Crystal record: Ge2OF5 (C2/m)

Ge2OF5 was derived from Sn2OF5 (C2/m) by replacing Sn by Ge.

We optimised the atoms and lattice with plane-wave PBEsol in GPAW, keeping the symmetry. We then ran the hybrid HSE06 (VASP) on the result. For comparison we relaxed it with the machine-learned potential SevenNet-l3i5.

Computing times, on virtual CPUs of a shared server
Method | k-points | One run
PBEsol (GPAW) | 5×5×4 | 3.8 min on 6 CPUs
HSE06 (VASP) | 3×3×2 | not given
SevenNet-l3i5 | n/a | 1 s on 1 CPU
One run is the wall time to compute the 16-atom cell from scratch, at fixed geometry with those k-points, plus any analysis of its bands, orbitals and charges, which differs between methods.

Property | Method and value
Band gap (eV) | PBEsol gives 3.15, HSE06 gives 4.60
Formation energy (eV/atom) | PBEsol gives −2.208, SevenNet-l3i5 gives −2.180
Volume per atom (Å³) | PBEsol gives 11.27, SevenNet-l3i5 gives 11.97
Bulk modulus (GPa) | SevenNet-l3i5 gives 73
Harmonic-mean electron mass (m_e) | PBEsol gives 0.572
Shear modulus (GPa) | SevenNet-l3i5 gives 31
Debye temperature from elasticity (K) | SevenNet-l3i5 gives 386

In PBEsol the gap is indirect; the valence edge is mainly F p and Ge s; the conduction edge is mainly Ge s and F p.

At 0 K, SevenNet-l3i5 finds it unstable, with imaginary vibration at the zone centre (down to 91i cm⁻¹).

Monoclinic, C2/m (No. 12), with a = 8.484 Å, b = 6.210 Å, c = 7.639 Å, β = 116.3°
O 4h (0, 0.194, 1/2)
F 4i (0.801, 0, 0.147), 4i (0.282, 0, 0.509), 4i (0.391, 0, 0.240), 8j (0.086, 0.205, 0.199)
Ge 2b (0, 1/2, 0), 2d (0, 1/2, 1/2), 4i (0.027, 0, 0.324)